Relaxed structures from a DFT study of interstitial P in ZrO2 (Pca21)

They can include metastable forms and reference structures, such as a clean host or a free molecule. Learned potentials proposed many of the starting structures, and made any amorphous part.

A periodic cell (O128PZr64, charge +5), relaxed in r2SCAN:
193
Lattice="0 10.1442 10.1948 0 10.1442 -10.1948 -10.5722 10.1442 0" pbc="T T T"
O -1.218 10.336 -8.929
O -3.802 15.027 -8.869
O -6.374 15.369 -8.908
O -9.143 20.102 -8.927
O -7.151 18.133 -8.55
O -1.915 13.017 -8.424
Zr -0.173 8.987 -7.667
Zr -2.796 11.349 -7.663
Zr -5.374 14.023 -7.584
Zr -7.982 16.664 -7.582
O -7.339 14.784 -6.687
O -1.426 10.338 -6.391
O -9.37 20.079 -6.369
O -6.728 20.368 -6.368
O -4.23 15.154 -6.321
O -6.224 17.741 -6.154
O -0.745 7.932 -5.871
O -3.364 12.413 -5.902
O -0.715 13.045 -5.827
O -8.717 17.344 -5.819
O -3.387 17.481 -5.829
O -8.641 22.469 -5.816
O -5.97 13.034 -5.683
Zr -2.492 8.981 -5.118
Zr -5.093 11.343 -5.09
Zr -2.479 14.045 -5.069
Zr -10.492 16.419 -5.099
Zr -7.823 19.118 -5.096
Zr -10.418 21.498 -5.115
Zr -5.066 16.541 -4.962
Zr -7.799 13.834 -4.678
O -6.484 15.33 -3.951
O -9.141 15.15 -3.856
O -1.22 5.247 -3.813
O -3.845 9.982 -3.828
O -1.215 10.344 -3.836
O -6.515 10.372 -3.822
O -3.81 15.101 -3.783
O -1.193 15.441 -3.809
O -9.138 20.113 -3.83
O -3.866 20.14 -3.812
O -6.53 20.475 -3.832
O -9.149 25.192 -3.791
O -7.109 18.041 -3.419
O -1.917 7.955 -3.318
O -4.51 12.377 -3.309
O -1.899 13.06 -3.277
O -9.854 17.462 -3.343
O -4.511 17.49 -3.255
O -1.909 18.152 -3.288
O -9.865 22.486 -3.26
O -7.211 23.203 -3.258
O -7.094 12.99 -3.034
Zr -0.156 3.925 -2.556
Zr -5.407 8.985 -2.558
Zr -0.164 8.977 -2.578
Zr -2.79 11.345 -2.568
Zr -8.083 16.462 -2.572
Zr -8.097 21.511 -2.564
Zr -2.808 6.3 -2.54
Zr -8.095 11.263 -2.511
Zr -5.335 14.054 -2.524
Zr -0.142 14.059 -2.547
Zr -2.733 16.455 -2.528
Zr -5.449 19.18 -2.537
O -1.399 5.274 -1.287
O -4.036 9.991 -1.278
O -6.681 10.381 -1.279
O -1.398 10.371 -1.279
O -9.335 15.059 -1.311
O -4.032 15.091 -1.273
O -6.679 15.449 -1.345
O -1.392 15.437 -1.276
O -9.354 20.13 -1.299
O -4.062 20.126 -1.275
O -6.709 20.5 -1.282
O -9.335 25.201 -1.177
O -0.7 2.882 -0.797
O -5.982 7.982 -0.773
O -0.709 7.98 -0.751
O -8.668 12.367 -0.781
O -3.377 12.392 -0.796
O -8.652 17.45 -0.802
O -6.025 18.123 -0.762
O -0.712 18.101 -0.757
O -3.33 7.289 -0.749
O -0.716 13.062 -0.709
O -3.351 17.439 -0.712
O -8.65 22.504 -0.701
O -3.359 22.502 -0.731
O -6.006 23.186 -0.723
O -8.657 27.591 -0.746
O -5.936 13.119 -0.646
Zr -7.752 9.013 -0.061
Zr -2.529 14.08 -0.08
Zr -10.454 21.474 -0.099
Zr -7.702 24.223 -0.128
Zr -2.473 3.923 -0.008
Zr -5.109 6.289 0.001
Zr -2.472 8.977 -0.023
Zr -10.42 11.362 0.019
Zr -5.117 11.377 -0.002
Zr -7.761 14.063 -0.041
Zr -10.419 16.411 -0.02
Zr -5.144 16.424 -0.029
Zr -7.778 19.105 -0.04
Zr -2.489 19.138 -0.008
Zr -5.1 21.49 -0.025
Zr -10.423 26.634 -0.008
O -6.535 15.457 1.245
O -9.209 20.18 1.232
O -1.21 5.288 1.274
O -3.869 9.962 1.264
O -6.51 10.368 1.266
O -1.2 10.393 1.283
O -3.892 15.041 1.273
O -9.155 15.054 1.251
O -1.28 15.461 1.26
O -3.865 20.127 1.267
O -6.503 20.501 1.259
O -8.865 25.065 1.506
O -2.058 12.939 1.689
O -4.526 7.311 1.759
O -1.926 7.986 1.805
O -9.865 12.339 1.826
O -4.621 12.319 1.847
O -7.259 13.051 1.797
O -4.615 17.435 1.795
O -9.855 17.455 1.772
O -1.915 18.105 1.793
O -7.26 18.176 1.82
O -4.64 22.489 1.812
O -9.795 27.515 1.824
O -7.346 23.185 1.886
O -9.697 22.879 2.018
Zr -0.172 3.906 2.54
Zr -2.817 6.291 2.543
Zr -5.443 8.976 2.483
Zr -0.202 8.951 2.532
Zr -8.087 11.347 2.542
Zr -5.489 14.049 2.518
Zr -8.105 16.423 2.522
Zr -2.892 16.474 2.534
Zr -8.026 21.236 2.496
Zr -2.882 11.275 2.56
Zr -0.668 14.032 2.582
Zr -5.432 19.113 2.555
P -8.547 23.98 2.764
O -9.606 24.918 3.706
O -1.488 5.26 3.833
O -4.127 9.934 3.837
O -1.469 10.313 3.82
O -4.145 15.04 3.842
O -9.381 15.061 3.821
O -6.753 15.414 3.808
O -4.065 20.136 3.813
O -9.36 20.226 3.809
O -6.724 20.468 3.838
O -1.583 15.395 3.872
O -8.521 22.778 3.978
O -0.901 12.937 4.332
O -6.056 13.01 4.34
O -8.668 17.453 4.344
O -3.408 17.457 4.326
O -0.722 7.971 4.354
O -3.425 12.335 4.352
O -6.021 18.114 4.354
Zr -2.494 8.988 5.103
Zr -5.161 11.352 5.086
Zr -7.788 14.052 5.084
Zr -10.425 16.416 5.085
Zr -5.16 16.42 5.085
Zr -7.768 19.08 5.125
Zr -10.497 21.471 5.077
Zr -2.607 14 5.177
O -1.2 10.392 6.365
O -3.883 15.068 6.407
O -6.516 15.424 6.358
O -9.188 20.148 6.359
O -9.568 22.717 6.547
O -4.549 12.39 6.886
O -1.86 12.999 6.916
O -9.848 17.441 6.896
O -4.569 17.439 6.9
O -7.219 18.138 6.92
Zr -0.156 8.978 7.621
Zr -5.436 14.075 7.628
Zr -8.095 16.44 7.633
Zr -2.808 11.349 7.661
O -1.419 10.335 8.912
O -4.061 15.047 8.947
O -6.689 15.452 8.892
O -9.354 20.137 8.906

A periodic cell (O128PZr64, charge -2, atomic moments summing to 0.6 μB), relaxed in r2SCAN:
193
Lattice="0 10.1442 10.1948 0 10.1442 -10.1948 -10.5722 10.1442 0" pbc="T T T"
O -3.858 14.965 -9.019
O -6.522 15.435 -8.98
O -1.247 10.336 -8.943
O -9.203 20.091 -8.947
O -1.94 12.982 -8.319
O -7.304 18.237 -8.287
Zr -0.181 8.963 -7.682
Zr -2.825 11.312 -7.661
Zr -5.394 14.085 -7.682
Zr -8.095 16.433 -7.692
O -1.43 10.332 -6.4
O -3.919 14.943 -6.4
O -6.673 15.431 -6.418
O -9.379 20.115 -6.391
O -8.696 22.53 -5.869
O -0.698 7.972 -5.839
O -3.33 12.289 -5.751
O -0.727 13.031 -5.795
O -5.966 13.073 -5.816
O -8.604 17.398 -5.834
O -5.958 18.251 -5.552
Zr -2.507 8.964 -5.153
Zr -5.134 11.344 -5.113
Zr -2.487 14.047 -5.096
Zr -7.752 14.069 -5.137
Zr -10.407 16.404 -5.138
Zr -5.093 16.428 -5.117
O -3.198 17.142 -5.087
Zr -7.792 19.088 -5.055
Zr -10.423 21.476 -5.117
O -1.261 10.372 -3.863
O -6.557 15.45 -3.857
O -1.212 5.278 -3.829
O -3.877 9.947 -3.848
O -6.506 10.322 -3.831
O -3.956 14.93 -3.828
O -9.166 15.032 -3.835
O -1.235 15.403 -3.799
O -3.886 20.074 -3.817
O -9.162 20.156 -3.848
O -6.532 20.514 -3.791
O -9.138 25.175 -3.809
O -1.956 7.959 -3.38
O -9.851 17.444 -3.366
O -7.237 13.042 -3.295
O -9.881 22.493 -3.273
O -7.235 23.17 -3.291
O -4.632 12.3 -3.223
O -1.968 13.051 -3.228
O -7.324 18.172 -3.145
O -4.739 17.297 -3.04
O -1.987 18.204 -3.025
Zr -0.173 8.993 -2.659
Zr -2.8 6.255 -2.624
Zr -5.445 8.937 -2.571
Zr -8.083 11.337 -2.557
Zr -2.839 11.337 -2.585
Zr -5.483 14.06 -2.582
Zr -2.867 16.419 -2.636
Zr -0.169 3.904 -2.543
Zr -0.178 14.04 -2.536
Zr -8.153 16.403 -2.531
Zr -5.48 19.103 -2.546
Zr -8.104 21.48 -2.545
O -4.086 9.972 -1.308
O -6.7 10.328 -1.285
O -1.438 10.361 -1.297
O -4.062 15.009 -1.297
O -9.397 15.054 -1.269
O -6.736 15.419 -1.294
O -1.436 15.433 -1.289
O -9.377 20.108 -1.304
O -4.071 20.084 -1.28
O -6.718 20.49 -1.265
O -9.347 25.149 -1.266
O -1.471 5.279 -1.245
O -3.501 7.326 -0.955
O -0.709 7.967 -1.012
O -0.704 2.857 -0.75
O -6.059 7.914 -0.776
O -8.632 12.328 -0.716
O -3.356 12.329 -0.708
O -0.706 13.034 -0.7
O -6.013 13.058 -0.704
O -3.332 17.363 -0.663
O -3.34 22.427 -0.697
O -8.657 22.455 -0.699
O -5.997 23.162 -0.74
O -8.716 17.406 -0.63
O -6.012 18.135 -0.643
O -0.653 18.151 -0.64
O -8.605 27.5 -0.64
Zr -5.117 6.176 -0.196
Zr -2.481 8.918 -0.114
Zr -10.425 11.291 -0.055
Zr -5.123 11.36 -0.056
Zr -2.466 3.838 -0.001
Zr -7.777 8.959 -0.013
Zr -7.815 14.075 -0.009
Zr -2.483 14.05 -0.038
Zr -5.125 16.404 -0.048
Zr -7.801 19.113 -0.011
Zr -2.478 19.088 -0.036
Zr -10.439 21.432 0.003
Zr -5.129 21.461 -0.01
Zr -7.781 24.156 -0.002
Zr -10.426 26.543 -0.025
Zr -0.006 6.38 0.089
O -1.755 7.355 0.989
O -6.61 10.473 1.234
O -3.883 15.002 1.246
O -6.51 15.421 1.248
O -1.128 5.035 1.308
O -3.902 9.917 1.256
O -1.27 10.183 1.276
O -9.141 15.07 1.287
O -1.237 15.389 1.258
O -9.177 20.106 1.256
O -3.883 20.079 1.259
O -6.528 20.491 1.273
O -9.164 25.161 1.268
O -9.886 12.315 1.776
O -1.944 12.997 1.829
O -4.617 17.379 1.831
O -1.963 18.11 1.832
O -9.893 22.46 1.831
O -4.603 22.465 1.848
O -7.221 23.197 1.829
O -4.615 12.286 1.85
O -7.272 13.086 1.868
O -7.282 18.136 1.862
O -9.899 27.515 1.853
O -9.956 17.379 2.033
P -4.743 7.129 2.171
Zr -2.801 11.295 2.548
Zr -8.168 11.362 2.513
Zr -5.457 14.032 2.511
Zr -0.164 14.037 2.533
Zr -8.089 16.404 2.548
Zr -2.825 16.392 2.505
Zr -5.465 19.103 2.519
Zr -8.098 21.474 2.521
Zr -0.081 3.833 2.597
Zr -2.483 6.231 2.563
Zr -5.569 9.33 2.621
Zr -0.253 8.956 2.702
O -2.16 8.202 3.147
O -9.288 15.022 3.843
O -4.059 15.022 3.778
O -6.684 15.414 3.793
O -1.42 15.427 3.797
O -9.334 20.103 3.806
O -4.094 20.098 3.805
O -6.71 20.506 3.815
O -9.326 25.19 3.795
O -1.259 5.3 3.897
O -4.09 10.046 3.861
O -6.796 10.44 3.886
O -1.348 10.503 3.859
O -3.357 17.402 4.324
O -3.345 12.36 4.384
O -5.985 13.061 4.4
O -0.659 13.103 4.411
O -5.993 18.122 4.359
O -8.623 22.49 4.366
O -8.572 17.363 4.452
O -0.451 8.153 4.878
Zr -5.125 16.399 5.035
Zr -2.433 8.895 5.127
Zr -2.466 14.037 5.072
Zr -7.758 14.052 5.068
Zr -7.762 19.124 5.078
Zr -10.398 21.5 5.098
Zr -5.126 11.367 5.158
Zr -10.341 16.41 5.177
O -3.872 15.03 6.311
O -6.511 15.414 6.343
O -1.248 10.374 6.379
O -9.143 20.123 6.363
O -4.607 17.395 6.832
O -4.572 12.32 6.949
O -1.958 13.045 6.931
O -7.252 18.114 6.923
O -9.871 22.483 6.954
O -9.879 17.321 7.106
Zr -0.169 8.958 7.603
Zr -2.792 11.301 7.629
Zr -5.463 14.024 7.59
Zr -8.077 16.408 7.66
O -4.041 14.966 8.821
O -1.401 10.335 8.906
O -6.711 15.351 8.877
O -9.332 20.078 8.896

A periodic cell (O128PZr64, atomic moments summing to 0.7 μB), relaxed in r2SCAN:
193
Lattice="0 10.1442 10.1948 0 10.1442 -10.1948 -10.5722 10.1442 0" pbc="T T T"
O -1.209 10.352 -9.031
O -3.923 15.07 -8.958
O -6.535 15.425 -8.927
O -2.108 13.241 -8.392
O -7.227 18.11 -8.361
Zr -5.458 14.061 -7.668
Zr -0.131 8.955 -7.604
Zr -2.849 11.395 -7.638
Zr -8.097 16.399 -7.646
P -0.259 11.63 -7.516
O -4.071 15.038 -6.377
O -6.7 15.393 -6.378
O -1.484 10.243 -6.324
O -9.212 19.877 -6.27
O -0.706 7.917 -5.809
O -3.324 12.342 -5.808
O -5.984 13.027 -5.834
O -8.592 17.303 -5.757
O -3.37 17.414 -5.835
O -5.989 18.087 -5.829
O -8.584 22.434 -5.789
O -0.641 13.226 -5.434
Zr -2.507 8.926 -5.071
Zr -5.134 11.332 -5.099
Zr -7.767 14.032 -5.116
Zr -10.402 16.378 -5.103
Zr -5.127 16.388 -5.1
Zr -7.735 19.051 -5.069
Zr -2.487 14.043 -5.039
Zr -10.342 21.468 -5.008
O -1.231 5.257 -3.831
O -3.87 9.956 -3.816
O -6.505 10.319 -3.834
O -1.216 10.341 -3.795
O -9.158 14.997 -3.817
O -3.888 15.036 -3.804
O -6.516 15.4 -3.818
O -1.254 15.466 -3.791
O -9.132 20.113 -3.772
O -3.858 20.106 -3.825
O -6.491 20.458 -3.811
O -9.152 25.173 -3.821
O -1.935 7.956 -3.254
O -4.595 12.329 -3.265
O -7.217 13.014 -3.3
O -9.87 17.397 -3.256
O -4.581 17.409 -3.278
O -1.956 18.105 -3.285
O -7.223 23.17 -3.274
O -2.003 13.078 -3.15
O -7.221 18.082 -3.221
O -9.843 22.466 -3.189
Zr -0.178 3.878 -2.573
Zr -2.81 6.249 -2.563
Zr -5.45 8.955 -2.56
Zr -8.073 11.309 -2.611
Zr -0.186 14.04 -2.573
Zr -0.159 8.961 -2.533
Zr -2.813 11.322 -2.535
Zr -5.465 14.03 -2.544
Zr -8.103 16.375 -2.55
Zr -2.816 16.403 -2.543
Zr -5.441 19.094 -2.539
Zr -8.068 21.472 -2.514
O -1.419 5.267 -1.284
O -4.075 9.954 -1.273
O -6.717 10.337 -1.28
O -1.431 10.333 -1.26
O -9.367 15.007 -1.266
O -4.084 15.027 -1.268
O -6.735 15.385 -1.261
O -1.43 15.406 -1.263
O -4.061 20.098 -1.274
O -6.701 20.465 -1.255
O -9.366 25.167 -1.28
O -9.352 20.092 -1.25
O -0.76 2.843 -0.801
O -8.649 12.324 -0.798
O -0.714 18.091 -0.759
O -3.357 7.26 -0.731
O -5.998 7.962 -0.736
O -0.712 7.967 -0.705
O -3.369 12.322 -0.698
O -6.019 13.024 -0.708
O -0.699 13.038 -0.704
O -8.639 17.393 -0.714
O -3.362 17.396 -0.715
O -5.99 18.093 -0.704
O -8.618 22.459 -0.681
O -3.371 22.48 -0.748
O -6.003 23.17 -0.733
O -8.63 27.534 -0.721
Zr -10.402 11.273 -0.242
Zr -2.515 3.903 -0.035
Zr -5.141 6.249 -0.026
Zr -7.763 8.948 -0.012
Zr -2.489 8.96 -0.001
Zr -5.136 11.323 -0.005
Zr -7.8 14.008 0.005
Zr -2.484 14.031 -0.012
Zr -10.411 16.407 -0.023
Zr -5.142 16.383 0.007
Zr -7.771 19.098 0.005
Zr -2.491 19.089 -0.015
Zr -10.413 21.477 0
Zr -5.128 21.469 -0.009
Zr -7.782 24.181 -0.001
Zr -10.415 26.546 -0.011
O -9.134 10 1.225
O -1.265 5.357 1.268
O -3.866 9.964 1.273
O -6.5 10.316 1.283
O -1.221 10.341 1.273
O -9.192 15.033 1.288
O -3.871 15.026 1.272
O -6.532 15.372 1.282
O -1.226 15.414 1.272
O -9.147 20.099 1.281
O -3.856 20.11 1.275
O -6.507 20.476 1.28
O -9.165 25.173 1.273
O -9.928 12.462 1.566
O -4.593 7.28 1.798
O -4.605 12.326 1.833
O -7.281 12.978 1.846
O -1.951 13.034 1.822
O -9.875 17.41 1.827
O -4.581 17.404 1.821
O -7.225 18.093 1.828
O -1.918 18.114 1.813
O -9.875 22.47 1.839
O -4.608 22.491 1.811
O -7.234 23.189 1.831
O -9.84 27.563 1.817
O -1.964 7.991 1.855
Zr -2.858 6.282 2.519
Zr -5.435 8.964 2.543
Zr -0.168 8.969 2.539
Zr -2.808 11.332 2.536
Zr -0.172 14.033 2.534
Zr -8.105 16.404 2.542
Zr -2.802 16.406 2.526
Zr -5.442 19.114 2.541
Zr -8.094 21.475 2.54
Zr -0.271 4.067 2.605
Zr -8.064 11.238 2.607
Zr -5.465 14.017 2.551
O -1.451 5.319 3.834
O -4.06 9.956 3.822
O -6.667 10.334 3.829
O -1.429 10.34 3.81
O -9.368 15.043 3.828
O -4.081 15.028 3.808
O -6.729 15.398 3.825
O -1.433 15.399 3.811
O -9.359 20.103 3.808
O -4.097 20.126 3.826
O -6.721 20.474 3.821
O -9.358 25.143 3.814
O -0.7 7.976 4.397
O -3.357 12.332 4.364
O -5.989 13.036 4.385
O -0.711 13.029 4.365
O -8.646 17.401 4.369
O -3.359 17.398 4.357
O -5.994 18.093 4.363
O -8.63 22.466 4.385
Zr -2.492 8.968 5.073
Zr -5.118 11.323 5.093
Zr -7.772 14.033 5.1
Zr -2.488 14.036 5.069
Zr -10.42 16.411 5.112
Zr -5.133 16.39 5.078
Zr -7.77 19.095 5.069
Zr -10.419 21.471 5.072
O -1.226 10.331 6.341
O -9.152 20.089 6.331
O -3.87 15.026 6.357
O -6.512 15.399 6.368
O -4.585 12.33 6.916
O -1.948 13.027 6.884
O -9.86 17.391 6.916
O -4.576 17.409 6.902
O -7.225 18.093 6.912
O -9.883 22.441 6.933
Zr -0.188 8.932 7.579
Zr -2.811 11.339 7.616
Zr -5.455 14.026 7.631
Zr -8.09 16.395 7.642
O -9.329 20.04 8.843
O -1.423 10.304 8.859
O -4.078 15.037 8.896
O -6.714 15.399 8.915

A periodic cell (O128PZr64, charge +2, atomic moments summing to 0.7 μB), relaxed in r2SCAN:
193
Lattice="0 10.1442 10.1948 0 10.1442 -10.1948 -10.5722 10.1442 0" pbc="T T T"
O -9.148 20.102 -8.95
O -1.205 10.344 -8.867
O -3.864 15.024 -8.917
O -6.501 15.402 -8.914
O -1.935 13.046 -8.356
O -7.21 18.114 -8.381
Zr -8.068 16.413 -7.66
Zr -0.137 8.974 -7.627
Zr -2.778 11.342 -7.627
Zr -5.422 14.04 -7.64
O -4.043 15.022 -6.369
O -6.667 15.434 -6.368
O -9.33 20.121 -6.38
O -1.405 10.354 -6.344
O -0.649 8.021 -5.756
O -3.337 12.337 -5.805
O -6.006 13.04 -5.805
O -0.69 13.036 -5.816
O -8.614 17.411 -5.834
O -3.362 17.388 -5.842
O -5.979 18.115 -5.809
O -8.613 22.489 -5.825
Zr -2.455 8.962 -5.089
Zr -5.093 11.329 -5.096
Zr -2.457 14.035 -5.104
Zr -7.717 14.107 -5.089
Zr -10.365 16.427 -5.119
Zr -5.12 16.402 -5.102
Zr -7.759 19.13 -5.11
Zr -10.397 21.475 -5.096
O -1.231 5.315 -3.829
O -3.816 9.975 -3.809
O -6.416 10.312 -3.811
O -1.195 10.352 -3.798
O -9.144 15.04 -3.822
O -3.867 15.003 -3.828
O -6.522 15.394 -3.84
O -1.193 15.381 -3.826
O -3.933 20 -3.784
O -9.137 20.104 -3.818
O -6.515 20.491 -3.826
O -9.134 25.188 -3.824
O -1.928 13.036 -3.257
O -7.234 13.053 -3.27
O -9.86 17.408 -3.263
O -4.595 17.361 -3.26
O -1.928 17.964 -3.285
O -7.227 18.1 -3.279
O -9.848 22.482 -3.266
O -7.22 23.185 -3.259
O -1.935 7.989 -3.226
O -4.574 12.332 -3.248
Zr -0.149 8.973 -2.551
Zr -5.434 14.028 -2.553
Zr -0.151 14.022 -2.554
Zr -5.476 19.079 -2.554
Zr -0.142 3.908 -2.544
Zr -2.797 6.295 -2.519
Zr -5.396 8.981 -2.533
Zr -2.78 11.336 -2.542
Zr -8.048 11.408 -2.478
Zr -2.821 16.334 -2.537
Zr -8.097 16.412 -2.546
Zr -8.084 21.473 -2.547
O -1.416 5.271 -1.269
O -4.051 9.966 -1.257
O -6.701 10.342 -1.264
O -9.348 15.029 -1.267
O -4.068 14.997 -1.264
O -6.705 15.401 -1.281
O -1.41 15.387 -1.273
O -9.353 20.109 -1.258
O -6.717 20.468 -1.274
O -9.331 25.172 -1.282
O -1.409 10.346 -1.246
O -4.1 20.077 -1.23
O -1.445 20.455 -1.153
O -8.662 27.576 -0.757
O -0.715 2.887 -0.722
O -3.354 7.275 -0.708
O -5.994 7.96 -0.725
O -0.704 7.963 -0.708
O -8.64 12.342 -0.703
O -3.34 12.324 -0.688
O -6.01 13.016 -0.733
O -0.685 13.031 -0.703
O -8.644 17.398 -0.719
O -3.35 17.389 -0.713
O -6.014 18.085 -0.719
O -0.745 18.064 -0.676
O -8.624 22.468 -0.686
O -3.378 22.49 -0.67
O -6.003 23.186 -0.715
Zr -2.469 3.899 0
Zr -5.126 6.266 0.009
Zr -7.755 8.961 -0.01
Zr -2.469 8.97 -0.009
Zr -10.43 11.322 -0.004
Zr -5.122 11.333 0.001
Zr -2.471 14.024 0.007
Zr -7.764 14.057 0.004
Zr -10.416 16.403 0
Zr -5.123 16.394 -0.021
Zr -7.775 19.088 -0.013
Zr -10.401 21.478 0.021
Zr -5.125 21.5 0.002
Zr -7.759 24.188 -0.014
Zr -10.389 26.512 0.006
Zr -2.513 19.093 0.058
O -6.504 20.482 1.248
O -1.218 5.267 1.279
O -3.869 9.941 1.278
O -6.501 10.347 1.28
O -1.225 10.341 1.314
O -9.146 15.043 1.277
O -3.873 15.021 1.274
O -6.509 15.42 1.272
O -1.231 15.419 1.254
O -9.146 20.093 1.289
O -3.863 20.127 1.298
O -9.138 25.189 1.26
O -4.574 7.261 1.84
O -1.925 7.953 1.825
O -9.858 12.339 1.821
O -4.568 12.336 1.846
O -7.21 13.045 1.831
O -1.897 13.025 1.835
O -9.862 17.421 1.839
O -4.563 17.434 1.787
O -7.211 18.122 1.846
O -7.21 23.185 1.834
O -9.858 27.548 1.829
O -1.929 18.138 1.869
O -9.81 22.478 1.886
O -4.592 22.468 1.859
Zr -7.992 21.446 2.427
Zr -0.148 3.889 2.549
Zr -2.808 6.232 2.53
Zr -8.084 11.329 2.534
Zr -2.828 11.32 2.498
Zr -5.458 14.04 2.534
Zr -0.136 14.068 2.509
Zr -8.078 16.404 2.535
Zr -2.816 16.443 2.498
Zr -5.403 19.136 2.511
Zr -0.219 8.922 2.558
Zr -5.444 8.977 2.559
O -1.411 5.277 3.826
O -4.091 10.019 3.844
O -6.709 10.346 3.827
O -9.34 15.038 3.825
O -4.053 15.064 3.799
O -6.693 15.405 3.827
O -1.367 15.612 3.764
O -9.21 20.068 3.818
O -4.034 20.089 3.835
O -6.646 20.461 3.796
O -9.255 25.149 3.807
O -1.544 10.301 3.867
O -5.902 18.072 4.327
O -0.697 7.969 4.375
O -3.149 12.398 4.424
O -5.922 13.046 4.395
O -0.644 13.395 4.379
O -8.606 17.392 4.375
O -3.315 17.387 4.402
O -8.496 22.27 4.505
Zr -2.494 14.333 5.028
P -9.506 21.151 4.966
Zr -5.104 11.334 5.142
Zr -7.752 14.029 5.097
Zr -10.404 16.392 5.09
Zr -5.103 16.385 5.116
Zr -7.558 18.96 5.076
Zr -2.533 8.863 5.159
Zr -1.216 11.778 5.391
O -8.94 20.279 6.179
O -3.872 15.056 6.393
O -6.495 15.408 6.383
O -1.284 10.134 6.59
O -1.953 13.034 6.907
O -4.563 17.424 6.918
O -9.815 17.456 6.884
O -7.176 18.088 6.903
O -9.939 22.475 6.947
O -4.596 12.305 6.972
Zr -8.079 16.387 7.64
Zr -5.443 14.031 7.657
Zr -0.205 8.844 7.774
Zr -2.885 11.25 7.751
O -9.349 20.11 8.836
O -4.064 15.04 8.932
O -6.705 15.417 8.927
